Monoclinic HfZrTi4N6 from first principles

This crystal was built from HfTi2N3 (C2/c; itself made from TiN by substitution) by replacing 50% of the Hf by Zr in an ordered pattern.

Structure relaxed by PBEsol in the program VASP. Relaxed separately: the machine-learned potential MACE-MPA-0.

Computing times, on virtual CPUs of a shared server
Method | k-points | One run
PBEsol (VASP) | 7×7×6 | 3.1 min on 4 CPUs
SCAN (VASP) | 7×7×6 | 3.7 min on 8 CPUs
MACE-MPA-0 | n/a | 1.5 s on 1 CPU
One run is the wall time to compute the 12-atom cell from scratch, at fixed geometry with those k-points, plus any analysis of its bands, orbitals and charges, which differs between methods.

The density of states is a broadened average over interpolated bands, and can be 20% or more from the value at the Fermi level itself. The k-mesh alone can make changes of about 3% in the density of states, so its trend here is hardly resolved.

Property | PBEsol | MACE-MPA-0
Formation energy (eV/atom) | −1.921 | −1.742
Volume per atom (Å³) | 10.14 | 10.47
Bulk modulus (GPa) | n/a | 251
Density of states within 0.4 eV of E_F (states/eV per atom) | 0.41 | n/a

It has no band gap in PBEsol, and the states at the Fermi level are mainly Ti d.

At 0 K, MACE-MPA-0 finds no imaginary vibration at the zone centre.

The crystal is monoclinic (C2). Its primitive cell in POSCAR format:
HfZrTi4N6
1.0
2.6489 -4.5943 0.0019
2.6489 4.5943 0.0019
-1.7623 0 4.9978
N Ti Zr Hf
6 4 1 1
Direct
0.6537 0.8246 0.0014
0.1754 0.3463 0.4986
0.3477 0.1727 0.0036
0.8273 0.6523 0.4964
0.0006 0.5044 0.0018
0.4956 0.9994 0.4982
0.4155 0.5845 0.25
0.5839 0.4161 0.75
0.253 0.747 0.75
0.748 0.252 0.25
0.9157 0.0843 0.75
0.0836 0.9164 0.25